Crystal record: CaPd2NiGa4 (R-3m)

The starting structure is a calculated one from the Alexandria database (agm004800445).

Structure relaxed by PBEsol in a DFT program. Also run on that structure: the hybrid HSE06. Relaxed separately: the machine-learned potential PET-OMat-S and r2SCAN.

Computing times, on virtual CPUs of a shared AMD EPYC server
Method | k-points | One run
PBEsol | 9×9×9 | 54 s on 1 CPU
r2SCAN | 9×9×9 | 54 s on 1 CPU
HSE06 | 9×9×9 | 44 s on 16 CPUs
HISS | 9×9×9 | 40 s on 16 CPUs
PET-OMat-S | n/a | 1 s on 1 CPU
One run is the wall time to compute the 8-atom cell from scratch, at fixed geometry with those k-points, plus any analysis of its bands, orbitals and charges, which differs between methods.

PBEsol: This metal's shear constants change too much with the k-mesh or smearing to give. The properties listed below are for a state with no moment on Ni. HSE06 tends to make a metal's bands too wide and its moments too large, so a GGA is often nearer to measurement. The density of states is a broadened average over interpolated bands, and can be 20% or more from the value at the Fermi level itself.

The crystal is trigonal (R-3m). Its primitive cell in fractional coordinates:
a, b, c = 4.173, 4.173, 9.156 Å; α, β, γ = 103.17°, 103.17°, 60°
Ca 0 0 0
Ni 0.5 0.5 0.5
Ga 0.1358 0.1358 0.4075
Ga 0.8642 0.8642 0.5925
Ga 0.404 0.404 0.2119
Ga 0.596 0.596 0.7881
Pd 0.2351 0.2351 0.7052
Pd 0.7649 0.7649 0.2948

At 0 K, PBEsol finds no imaginary vibration at the zone centre.

Property | Method and value
Formation energy (eV/atom) | PBEsol gives −0.556, PET-OMat-S gives −0.521, r2SCAN gives −0.547
Volume per atom (Å³) | PBEsol gives 16.66, PET-OMat-S gives 17.47, r2SCAN gives 17.01
Bulk modulus (GPa) | PBEsol gives 87, PET-OMat-S gives 75, r2SCAN gives 87
Density of states at E_F (states/eV per atom) | PBEsol gives 0.36, HSE06 gives 0.29, r2SCAN gives 0.33
Highest phonon at Γ (cm⁻¹) | PBEsol gives 206, PET-OMat-S gives 194, r2SCAN gives 203

It has no band gap in PBEsol. It has none in HSE06 or HISS either.